Relaxed structures: KHClI

One point defect at a time was put into KHClI: H vacancy; Cl vacancy; O interstitial. The perfect cell has 32 atoms. Its lattice was held, and the atoms relaxed.

KHClI (Pm), relaxed in HSE06:
{"group": "Pm", "cell": {"a": 4.931, "b": 4.696, "c": 6.875, "beta": 102.65}, "sites": [["Cl", "1b", 0.9859, 0.5, 0.3496], ["H", "1b", 0.1725, 0.5, 0.5219], ["I", "1b", 0.4497, 0.5, 0.8509], ["K", "1a", 0.9971, 0, 0.9976]]}

KHClI (Pm), relaxed in PBEsol:
{"group": "Pm", "cell": {"a": 4.835, "b": 4.601, "c": 6.619, "beta": 102.66}, "sites": [["Cl", "1b", 0.9755, 0.5, 0.3431], ["H", "1b", 0.1751, 0.5, 0.5285], ["I", "1b", 0.4504, 0.5, 0.8405], ["K", "1a", 0.0042, 0, 0.0078]]}

KHClI (Pm), relaxed in r2SCAN+D3(BJ):
{"group": "Pm", "cell": {"a": 4.802, "b": 4.6, "c": 6.507, "beta": 99.8}, "sites": [["Cl", "1b", 0.9649, 0.5, 0.352], ["H", "1b", 0.1654, 0.5, 0.5249], ["I", "1b", 0.4662, 0.5, 0.8364], ["K", "1a", 0.0086, 0, 0.0066]]}

A neutral H vacancy in KHClI (Pm), 32-atom cell, spin-polarized, relaxed in HSE06:
31
Lattice="8.3677 0 6.6947 -1.4952 9.391 6.71 -1.4952 -9.391 6.71" pbc="T T T"
Cl -0.915 -2.33 4.336
K 3.431 0.105 6.372
K -1.481 -4.649 6.734
K -1.481 9.345 6.734
K -1.462 0.003 6.758
K -1.462 4.693 6.758
K 3.536 -4.68 6.894
I 1.048 -2.34 7.619
I 5.973 2.348 7.579
I 1.048 7.036 7.619
I 5.933 -2.305 7.661
I 1.007 2.348 7.79
I 1.065 -7.043 8.142
H 6.783 -2.319 9.88
H 1.918 -2.236 9.851
H 6.698 2.348 9.856
H 1.918 6.932 9.851
H 1.748 2.348 10.032
Cl 2.059 -7.043 10.81
Cl -2.41 -2.365 11.046
Cl 2.57 -2.229 11.008
Cl 7.305 2.348 11.041
Cl 2.57 6.924 11.008
Cl -2.159 2.348 11.223
Cl 2.322 2.348 11.241
K 1.936 -4.8 13.082
K 2.041 -0.016 13.604
I 4.437 -2.391 14.371
I 4.514 2.348 14.63
H 5.288 -2.377 16.59
H 5.514 2.348 16.776

A neutral H vacancy in KHClI (Pm), 32-atom cell, spin-polarized, relaxed in PBEsol:
31
Lattice="8.2174 0 6.4605 -1.4524 9.2015 6.4579 -1.4524 -9.2015 6.4579" pbc="T T T"
Cl -0.847 -2.284 4.218
K 3.355 0.061 6.117
K -1.434 -4.561 6.417
K 3.429 -4.611 6.595
I 5.822 2.3 7.312
I 1.013 -2.272 7.437
I 1.013 6.873 7.437
I 5.809 -2.261 7.461
I 0.993 2.3 7.523
I 1.01 -6.901 7.864
H 6.573 2.3 9.403
H 6.673 -2.276 9.481
H 1.869 -2.162 9.476
H 1.869 6.763 9.476
H 1.744 2.3 9.586
Cl 2.264 -6.901 10.446
Cl 7.213 2.3 10.63
Cl -2.299 -2.317 10.676
Cl 2.546 -2.145 10.679
Cl 2.546 6.745 10.679
Cl -2.036 2.3 10.845
Cl 2.358 2.3 10.836
K 1.903 -4.662 12.575
K -2.887 -0.04 12.875
K 6.768 0.002 12.876
K 6.768 4.599 12.876
K 1.977 0.01 13.053
I 4.357 -2.34 13.919
I 4.458 2.3 14.166
H 5.221 -2.324 15.939
H 5.447 2.3 16.12

A neutral H vacancy in KHClI (Pm), 32-atom cell, spin-polarized, relaxed in r2SCAN:
31
Lattice="8.3736 0 6.6574 -1.3735 9.3137 6.5192 -1.3735 -9.3137 6.5192" pbc="T T T"
Cl -0.787 -2.308 4.213
K 3.483 0.077 6.253
K -1.365 -4.612 6.489
K -1.36 0.001 6.517
K -1.36 4.656 6.517
K -1.365 9.269 6.489
K 3.566 -4.662 6.757
I 1.103 -2.312 7.519
I 5.961 2.328 7.504
I 1.103 6.969 7.519
I 5.931 -2.283 7.621
I 1.077 2.328 7.638
I 1.078 -6.985 7.936
H 2.054 -2.182 9.644
H 2.054 6.839 9.644
H 6.878 -2.299 9.723
H 6.787 2.328 9.684
H 1.904 2.328 9.783
Cl 2.307 -6.985 10.557
Cl -2.161 -2.349 10.732
Cl 2.742 -2.168 10.797
Cl 2.742 6.825 10.797
Cl -1.881 2.328 10.898
Cl 7.438 2.328 10.863
Cl 2.527 2.328 10.987
K 2.109 -4.734 12.772
K 2.193 0.006 13.277
I 4.558 -2.374 14.14
I 4.65 2.328 14.399
H 5.505 -2.358 16.242
H 5.749 2.328 16.424

A neutral H vacancy in KHClI (Pm), 32-atom cell, spin-polarized, relaxed in r2SCAN+D3(BJ):
31
Lattice="8.3255 0 6.6317 -1.275 9.1996 6.3811 -1.275 -9.1996 6.3811" pbc="T T T"
Cl -0.654 -2.263 4.108
K 3.48 0.057 6.143
K 3.555 -4.632 6.692
I 1.127 -2.283 7.438
I 5.897 2.3 7.427
I 1.127 6.883 7.438
I 1.12 2.3 7.526
I 5.876 -2.253 7.59
I 1.053 -6.9 7.805
H 2.154 -2.11 9.496
H 2.154 6.71 9.496
H 6.921 -2.256 9.616
H 2.059 2.3 9.616
H 6.771 2.3 9.564
Cl 2.438 -6.9 10.337
Cl -1.929 -2.337 10.489
Cl 2.874 -2.087 10.632
Cl 2.874 6.687 10.632
Cl -1.633 2.3 10.669
Cl 7.452 2.3 10.729
Cl 2.742 2.3 10.786
K 2.205 -4.657 12.524
K 7.034 -4.549 12.947
K 7.036 0.002 13
K 7.036 4.598 13
K 2.28 0.032 13.074
I 4.601 -2.347 13.971
I 4.713 2.3 14.253
H 5.646 -2.344 15.997
H 5.906 2.3 16.193
K 5.759 -0.051 19.328

A neutral Cl vacancy in KHClI (Pm), 32-atom cell, spin-polarized, relaxed in HSE06:
31
Lattice="8.3677 0 6.6947 -1.4952 9.391 6.71 -1.4952 -9.391 6.71" pbc="T T T"
K 0.02 0.03 0.152
Cl -0.891 -2.429 4.352
K 3.536 0.032 6.793
K 3.536 4.664 6.793
K -1.476 -4.725 6.862
I 0.956 2.348 7.397
I 5.953 -2.38 7.68
I 1.017 -2.318 7.687
I 1.017 7.014 7.687
I 1.056 -7.043 7.781
I 5.985 2.348 8.002
H 1.661 2.348 9.725
H 1.883 -2.363 9.9
H 6.818 -2.424 9.89
H 1.883 7.059 9.9
H 2.061 -7.043 9.977
H 6.522 2.348 10.451
Cl 2.272 2.348 10.901
Cl 2.759 -7.043 11.106
Cl 2.543 -2.376 11.055
Cl -2.386 -2.266 11.062
Cl 2.543 7.072 11.055
K 6.875 -0.018 13.26
K 6.875 4.714 13.26
K 1.946 -0.015 13.376
K 1.946 4.71 13.376
I 4.457 2.348 14.252
I 4.458 -2.315 14.391
H 5.323 -2.271 16.6
H 5.237 2.348 16.572
Cl 5.865 2.348 17.739

A neutral Cl vacancy in KHClI (Pm), 32-atom cell, spin-polarized, relaxed in PBEsol:
31
Lattice="8.2174 0 6.4605 -1.4524 9.2015 6.4579 -1.4524 -9.2015 6.4579" pbc="T T T"
K 0.023 0.03 0.078
Cl -0.805 -2.43 4.178
K -1.429 -4.631 6.535
K 3.506 0.029 6.536
K 3.506 4.572 6.536
I 0.95 2.3 7.2
I 5.881 -2.373 7.398
I 0.973 -2.234 7.433
I 0.973 6.835 7.433
I 1.051 -6.901 7.655
I 5.934 2.3 8.042
H 1.634 2.3 9.33
H 6.742 -2.436 9.429
H 1.812 -2.317 9.47
H 1.812 6.918 9.47
H 2.072 -6.901 9.641
H 6.409 2.3 10.271
Cl -2.258 -2.171 10.635
Cl 2.252 2.3 10.562
Cl 2.499 -2.348 10.673
Cl 2.499 6.949 10.673
Cl 2.812 -6.901 10.808
K 6.74 0.066 12.504
K 6.74 4.535 12.504
K 1.897 -0.019 12.825
K 1.897 4.619 12.825
I 4.381 2.3 13.838
I 4.429 -2.228 13.856
H 5.289 -2.164 15.886
H 5.129 2.3 15.933
Cl 5.738 2.3 17.177

A neutral Cl vacancy in KHClI (Pm), 32-atom cell, spin-polarized, relaxed in r2SCAN:
31
Lattice="8.3736 0 6.6574 -1.3735 9.3137 6.5192 -1.3735 -9.3137 6.5192" pbc="T T T"
K 0.02 0.038 0.105
Cl -0.744 -2.478 4.184
K -1.354 -4.695 6.625
K 3.606 0.033 6.675
K 3.606 4.624 6.675
I 1.024 2.328 7.259
I 1.055 -2.271 7.536
I 1.055 6.928 7.536
I 5.984 -2.383 7.579
I 1.126 -6.985 7.751
I 6.02 2.328 8.084
H 1.764 2.328 9.51
H 6.943 -2.475 9.683
H 1.981 -2.352 9.657
H 1.981 7.009 9.657
H 2.286 -6.985 9.814
H 6.612 2.328 10.454
Cl -2.117 -2.179 10.703
Cl 2.39 2.328 10.693
Cl 2.681 -2.377 10.807
Cl 2.681 7.034 10.807
Cl 3.038 -6.985 10.924
K 6.986 0.018 12.843
K 6.986 4.639 12.843
K 2.1 -0.017 13.051
K 2.1 4.673 13.051
I 4.592 2.328 14.033
I 4.61 -2.274 14.098
H 5.57 -2.182 16.202
H 5.452 2.328 16.238
Cl 6.092 2.328 17.418

A neutral Cl vacancy in KHClI (Pm), 32-atom cell, spin-polarized, relaxed in r2SCAN+D3(BJ):
31
Lattice="8.3255 0 6.6317 -1.275 9.1996 6.3811 -1.275 -9.1996 6.3811" pbc="T T T"
K 0.004 0.052 0.114
Cl -0.622 -2.527 4.079
K -1.271 -4.652 6.495
K 3.623 0.035 6.588
K 3.623 4.565 6.588
I 1.043 2.3 7.093
I 1.08 -2.227 7.432
I 1.08 6.827 7.432
I 5.949 -2.368 7.534
I 1.154 -6.9 7.752
I 5.976 2.3 8.105
H 1.763 2.3 9.312
H 2.086 -2.323 9.49
H 2.086 6.923 9.49
H 6.985 -2.518 9.569
H 2.455 -6.9 9.701
H 6.669 2.3 10.423
Cl -1.897 -2.073 10.46
Cl -2.059 2.3 10.515
Cl 2.393 2.3 10.499
Cl 2.826 -2.351 10.618
Cl 2.826 6.951 10.618
Cl 3.257 -6.9 10.778
K 7.01 0.016 12.575
K 7.01 4.584 12.575
K 2.188 -0.013 12.82
K 2.188 4.613 12.82
I 4.654 2.3 13.834
I 4.674 -2.232 13.915
H 5.71 -2.082 15.95
H 5.589 2.3 15.984

A neutral O interstitial in KHClI (Pm), 32-atom cell, relaxed in HSE06:
33
Lattice="8.3677 0 6.6947 -1.4952 9.391 6.71 -1.4952 -9.391 6.71" pbc="T T T"
Cl -0.826 -2.372 4.342
Cl 3.754 -1.054 4.312
Cl -0.774 2.333 4.363
K -1.463 4.671 6.643
K -1.441 -4.71 6.67
K -1.442 -0.003 6.711
K 3.484 -0.004 7.428
I 1.029 6.93 7.633
I 1.052 -7.006 7.676
I 0.979 -2.386 7.748
I 5.995 -2.391 7.679
I 6.007 2.363 7.724
I 0.989 2.379 7.756
H 1.906 -7.095 9.909
H 1.859 -2.365 9.939
H 6.884 -2.397 9.879
H 1.86 2.333 9.937
H 6.927 2.353 9.906
H 1.596 6.605 10.007
O 1.935 6.699 10.928
Cl -2.369 -2.357 11.033
Cl -2.381 2.332 11.035
Cl 2.553 -7.169 11.069
Cl 2.562 -2.31 11.07
Cl 2.556 2.284 11.074
K 1.974 4.801 13.19
K 1.999 -4.741 13.327
K -2.91 -0.021 13.426
K 1.965 -0.023 13.61
I 4.474 -2.377 14.367
I 4.458 2.363 14.362
H 5.345 -2.357 16.568
H 5.331 2.345 16.57

A neutral O interstitial in KHClI (Pm), 32-atom cell, relaxed in PBEsol:
33
Lattice="8.2174 0 6.4605 -1.4524 9.2015 6.4579 -1.4524 -9.2015 6.4579" pbc="T T T"
Cl -0.771 -2.317 4.203
Cl 3.697 -0.895 4.19
Cl -0.714 2.287 4.235
K -1.406 -4.622 6.332
K -1.421 -0.004 6.38
K 3.399 0.022 7.216
I 5.873 -2.334 7.444
I 1.012 6.785 7.382
I 1.042 -6.861 7.506
I 0.941 -2.347 7.507
I 5.906 2.331 7.495
I 0.93 2.352 7.549
H 1.838 -7.071 9.523
H 1.83 -2.304 9.511
H 6.76 -2.342 9.465
H 1.811 2.276 9.542
H 6.812 2.312 9.498
H 1.654 6.519 9.634
Cl -2.26 -2.31 10.631
O 2.021 6.62 10.569
Cl 2.493 -7.197 10.75
Cl 2.571 -2.242 10.68
Cl 2.545 2.21 10.719
Cl -2.241 2.274 10.66
K 1.952 4.725 12.637
K 1.958 -4.658 12.746
K -2.827 -0.027 12.846
K 6.779 4.595 12.779
K 1.936 -0.033 13.05
I 4.401 -2.346 13.868
I 4.385 2.326 13.917
H 5.272 -2.318 15.892
H 5.283 2.294 15.918

A neutral O interstitial in KHClI (Pm), 32-atom cell, relaxed in r2SCAN:
33
Lattice="8.3736 0 6.6574 -1.3735 9.3137 6.5192 -1.3735 -9.3137 6.5192" pbc="T T T"
Cl -0.686 -2.337 4.189
Cl -0.632 2.309 4.235
Cl 3.777 -1 4.279
K -1.316 -4.667 6.419
K -1.327 -0.002 6.466
K 3.522 0.026 7.35
I 1.08 6.879 7.477
I 1.113 -6.953 7.596
I 1.043 -2.367 7.596
I 5.992 -2.371 7.605
I 1.026 2.383 7.646
I 6.027 2.37 7.674
H 2.021 -7.114 9.722
H 6.984 -2.366 9.699
H 2.007 -2.315 9.681
H 1.991 2.287 9.709
H 7.038 2.336 9.744
H 1.737 6.557 9.804
Cl -2.118 -2.325 10.697
Cl -2.114 2.304 10.727
O 2.116 6.645 10.715
Cl 2.752 -2.247 10.803
Cl 2.735 2.215 10.836
Cl 2.7 -7.195 10.886
K 2.151 4.743 12.871
K 2.166 -4.694 12.967
K -2.687 -0.017 12.994
K 7.014 4.642 13.047
K 2.13 -0.028 13.274
I 4.605 -2.362 14.102
I 4.589 2.345 14.14
H 5.564 -2.329 16.2
H 5.565 2.32 16.227

A neutral O interstitial in KHClI (Pm), 32-atom cell, relaxed in r2SCAN+D3(BJ):
33
Lattice="8.3255 0 6.6317 -1.275 9.1996 6.3811 -1.275 -9.1996 6.3811" pbc="T T T"
Cl -0.565 -2.295 4.076
Cl -0.489 2.252 4.127
Cl 3.823 -0.968 4.243
K -1.247 -4.603 6.237
K -1.255 -0.008 6.312
K 3.521 0.026 7.329
I 1.092 6.79 7.381
I 1.134 -6.853 7.505
I 1.067 -2.35 7.49
I 1.042 2.364 7.544
I 5.951 -2.36 7.553
I 5.986 2.36 7.641
H 2.086 -2.271 9.517
H 2.065 2.233 9.546
H 2.129 -7.016 9.568
H 7.025 -2.336 9.579
H 7.095 2.294 9.632
H 1.844 6.479 9.649
Cl -1.889 -2.271 10.455
Cl -1.908 2.263 10.488
O 2.263 6.563 10.544
Cl 2.868 -2.183 10.618
Cl 2.851 2.136 10.648
Cl 2.849 -7.1 10.709
K 2.256 4.667 12.633
K 2.259 -4.632 12.722
K -2.52 -0.012 12.712
K 7.039 4.58 12.822
K 2.214 -0.03 13.075
I 4.645 -2.338 13.936
I 4.642 2.317 13.957
H 5.703 -2.284 15.956
H 5.69 2.283 15.98
